LuAuSSe (R-3m)

LuAuSSe was derived from YAgSSe (R-3m) by replacing Y by Lu, then replacing Ag by Au.

Method
Structure relaxed by r2SCAN in our DFT code. Also run on that structure: the hybrid HSE06 (our DFT code). Relaxed separately: PBEsol (our DFT code).

Computing times, on virtual CPUs of a shared Intel Xeon server
Method | k-points | One run
r2SCAN (our DFT code) | 6×6×6 | 58 s on 1 CPU
PBEsol (our DFT code) | 6×6×6 | 44 s on 1 CPU
r2SCAN+D4 (our DFT code) | 6×6×6 | 2.2 min on 1 CPU
TASK (VASP) | 6×6×6 | not given
HSE06 (our DFT code) | 4×4×4 | 70 s on 2 CPUs
r2SCANh (our DFT code) | 4×4×4 | 81 s on 2 CPUs
One run is the wall time to compute the 8-atom cell from scratch, at fixed geometry with those k-points, plus any analysis of its bands, orbitals and charges, which differs between methods.

A machine-learned potential finds that this structure, once disturbed, distorts and gains at least 101 meV per atom. The formation energy's elemental references include the S8 molecule.

Properties
Property | r2SCAN | HSE06 | PBEsol
Band gap (eV) | 1.13 | 1.64 | 0.69
Formation energy (eV/atom) | −1.201 | n/a | −1.030
Volume per atom (Å³) | 22.53 | n/a | 21.60
Bulk modulus (GPa) | n/a | n/a | 73
Harmonic-mean electron mass (m_e) | 0.257 | n/a | 0.196
Harmonic-mean hole mass (m_e) | 0.94 | n/a | n/a

In r2SCAN the gap is indirect; the valence edge is mainly Se p and Au d.

Stability
At 0 K, r2SCAN finds it unstable, with imaginary vibration at the zone centre (down to 82i cm⁻¹).

Structure
The crystal is trigonal (R-3m). Its primitive cell in extended XYZ format, in Å:
8
Lattice="0.8286 -3.6526 2.1624 0 0 -4.3248 10.5761 3.6796 2.1624" pbc="T T T"
S 1.534 -2.212 0
S 9.87 2.239 0
Se 7.968 -0.753 0
Se 3.436 0.78 0
Lu 9.371 0.846 2.162
Lu 2.033 -0.819 -2.162
Au 5.356 -1.345 0
Au 6.048 1.372 0

Lu has 4 S at 2.62 to 2.81 and 3 Se at 3.03 Å.